Computed properties of CaIr2GaSi (P4/nmm)

The starting structure is a calculated one from the Open Quantum Materials Database.

Our DFT code relaxed the cell in r2SCAN, with our DFT code's soft PAW datasets, plane waves to 500 eV, Gaussian smearing of 0.1 eV. A copy was also relaxed with PBEsol (our DFT code) and the machine-learned potential PET-MAD-S 1.6.

Computing times, on virtual CPUs of a shared AMD EPYC server
Method | k-points | One run
r2SCAN (our DFT code) | 8×8×3 | 50 s on 1 CPU
r2SCAN (VASP) | 8×8×3 | not given
PBEsol (our DFT code) | 8×8×3 | 32 s on 1 CPU
SCAN+rVV10 (VASP) | 8×8×3 | not given
r2SCAN+SOC (our DFT code) | 8×8×3 | 51 s on 2 CPUs
HSE06 (our DFT code) | 8×8×3 | 57 s on 6 CPUs
PET-MAD-S 1.6 | n/a | under 1 s on 1 CPU
One run is the wall time to compute the 10-atom cell from scratch, at fixed geometry with those k-points, plus any analysis of its bands, orbitals and charges, which differs between methods.

The density of states is a broadened average over interpolated bands, and can be 20% or more from the value at the Fermi level itself.

Property | r2SCAN | PBEsol | PET-MAD-S 1.6
Formation energy (eV/atom) | −0.899 | −0.810 | −0.885
Volume per atom (Å³) | 17.23 | 17.02 | 17.27
Bulk modulus (GPa) | n/a | 157 | 144
Density of states at E_F (states/eV per atom) | 0.30 | 0.32 | n/a
Shear modulus (GPa) | n/a | 56 | 53
Debye temperature from elasticity (K) | n/a | 305 | 297
Highest phonon at Γ (cm⁻¹) | n/a | 468 | 426

It has no band gap in r2SCAN. It has none in HSE06 either.

At 0 K, PBEsol finds no imaginary vibration at the zone centre.

The crystal is tetragonal (P4/nmm). Its primitive cell in POSCAR format:
CaIr2GaSi
1.0
4.1248 0 0
0 4.1248 0
0 0 10.1266
Si Ca Ga Ir
2 2 2 4
Direct
0.5 0 0.8781
0 0.5 0.1219
0.5 0 0.2482
0 0.5 0.7518
0 0 0.5
0.5 0.5 0.5
0 0 0
0.5 0.5 0
0.5 0 0.6448
0 0.5 0.3552